Relaxed structures: Cu8GaAl2

Films of Cu8GaAl2 with (100) faces were cut to different thicknesses. Each has the bulk's composition, and bare surfaces. Indices refer to the conventional cell of the ordered crystal (P-1). The in-plane lattice was held at the bulk's, and all atoms relaxed.

The (100) surface of Cu8GaAl2 (P-1), 3.5 Å film, relaxed in r2SCAN:
11
Lattice="5.8362 -0.0086 0 -1.9439 6.4645 0 0 0 16.2541" pbc="T T F"
Cu -0.211 6.441 6.785
Cu 3.378 5.36 6.995
Al 1.048 4.34 7.118
Cu 4.593 3.278 7.416
Cu 2.255 2.121 7.904
Ga 0.005 1.072 8.127
Cu 3.592 0.014 8.35
Cu -0.69 5.321 8.838
Al 2.854 4.259 9.136
Cu 0.525 3.239 9.259
Cu 4.114 2.158 9.469

The (100) surface of Cu8GaAl2 (P-1), 3.5 Å film, relaxed in PBEsol:
11
Lattice="5.8192 -0.0079 0 -1.9375 6.4491 0 0 0 16.2541" pbc="T T F"
Cu -0.207 6.437 6.777
Cu 3.372 5.344 7.003
Al 1.041 4.325 7.106
Cu 4.571 3.262 7.426
Cu 2.255 2.119 7.904
Ga 0.005 1.069 8.127
Cu 3.575 0.011 8.351
Cu -0.679 5.317 8.828
Al 2.851 4.254 9.149
Cu 0.52 3.236 9.251
Cu 4.099 2.142 9.477

The (100) surface of Cu8GaAl2 (P-1), 7.1 Å film, relaxed in r2SCAN:
22
Lattice="5.8362 -0.0086 0 -1.9439 6.4645 0 0 0 19.8032" pbc="T T F"
Cu -0.194 6.429 6.732
Cu 3.334 5.312 7.036
Al 1.023 4.3 7.178
Cu 4.596 3.25 7.6
Cu 2.299 2.208 7.791
Ga -0.01 1.172 7.906
Cu 3.589 0.088 8.347
Cu -0.704 5.394 8.807
Al 2.887 4.187 9.198
Cu 0.531 3.223 9.511
Cu 4.091 2.086 9.793
Cu 1.761 1.12 10.01
Cu 3.377 6.447 10.292
Al 1.021 5.484 10.605
Cu -1.224 4.285 10.997
Cu 2.263 3.118 11.456
Ga 0.025 2.043 11.898
Cu 3.553 0.998 12.012
Cu -0.688 6.421 12.204
Al 2.885 5.371 12.625
Cu 0.574 4.359 12.767
Cu 4.102 3.241 13.071

The (100) surface of Cu8GaAl2 (P-1), 7.1 Å film, relaxed in PBEsol:
22
Lattice="5.8192 -0.0079 0 -1.9375 6.4491 0 0 0 19.8032" pbc="T T F"
Cu -0.193 6.426 6.745
Cu 3.331 5.307 7.043
Al 1.02 4.295 7.168
Cu 4.584 3.249 7.607
Cu 2.295 2.205 7.797
Ga -0.014 1.173 7.919
Cu 3.578 0.09 8.355
Cu -0.698 5.384 8.814
Al 2.883 4.177 9.197
Cu 0.531 3.221 9.505
Cu 4.08 2.081 9.796
Cu 1.755 1.119 10.007
Cu 3.367 6.428 10.298
Al 1.015 5.471 10.606
Cu -1.223 4.272 10.99
Cu 2.258 3.109 11.448
Ga 0.03 2.034 11.884
Cu 3.541 0.995 12.006
Cu -0.686 6.399 12.196
Al 2.877 5.353 12.636
Cu 0.567 4.342 12.76
Cu 4.091 3.223 13.058

The (100) surface of Cu8GaAl2 (P-1), 10.6 Å film, relaxed in r2SCAN:
33
Lattice="5.8362 -0.0086 0 -1.9439 6.4645 0 0 0 23.3524" pbc="T T F"
Cu -0.178 6.43 6.76
Cu 3.356 5.352 7.016
Al 1.041 4.311 7.134
Cu 4.615 3.285 7.553
Cu 2.318 2.2 7.791
Ga 0.002 1.186 7.938
Cu 3.6 0.047 8.403
Cu -0.703 5.395 8.848
Al 2.899 4.217 9.165
Cu 0.55 3.259 9.45
Cu 4.104 2.107 9.729
Cu 1.784 1.12 10.015
Cu 3.371 6.428 10.356
Al 0.988 5.449 10.686
Cu -1.224 4.264 11.077
Cu 2.297 3.217 11.393
Ga 0.011 2.143 11.676
Cu 3.56 1.061 11.959
Cu 1.245 0.022 12.275
Al 2.925 5.293 12.666
Cu 0.543 4.315 12.997
Cu 4.073 3.158 13.337
Cu 1.754 2.171 13.624
Cu 5.307 1.019 13.902
Al 2.958 0.061 14.187
Cu -1.22 5.356 14.505
Cu 2.257 4.23 14.95
Ga 0.019 3.101 15.414
Cu 3.54 2.077 15.562
Cu 1.243 0.992 15.799
Al 2.873 6.431 16.219
Cu 0.557 5.39 16.336
Cu 4.092 4.312 16.593

The (100) surface of Cu8GaAl2 (P-1), 10.6 Å film, relaxed in PBEsol:
33
Lattice="5.8192 -0.0079 0 -1.9375 6.4491 0 0 0 23.3524" pbc="T T F"
Cu -0.178 6.428 6.777
Cu 3.353 5.345 7.033
Al 1.037 4.308 7.135
Cu 4.601 3.282 7.568
Cu 2.315 2.202 7.802
Ga -0.001 1.186 7.956
Cu 3.588 0.053 8.413
Cu -0.696 5.385 8.86
Al 2.896 4.212 9.175
Cu 0.549 3.256 9.454
Cu 4.091 2.106 9.739
Cu 1.779 1.122 10.018
Cu 3.362 6.418 10.36
Al 0.982 5.44 10.691
Cu -1.219 4.253 11.081
Cu 2.291 3.207 11.393
Ga 0.011 2.138 11.676
Cu 3.55 1.062 11.959
Cu 1.24 0.023 12.271
Al 2.921 5.277 12.661
Cu 0.541 4.3 12.992
Cu 4.061 3.146 13.334
Cu 1.749 2.163 13.614
Cu 5.292 1.012 13.898
Al 2.945 0.056 14.177
Cu -1.22 5.341 14.492
Cu 2.252 4.215 14.94
Ga 0.022 3.09 15.396
Cu 3.525 2.066 15.55
Cu 1.24 0.987 15.785
Al 2.866 6.41 16.218
Cu 0.55 5.372 16.32
Cu 4.081 4.289 16.575
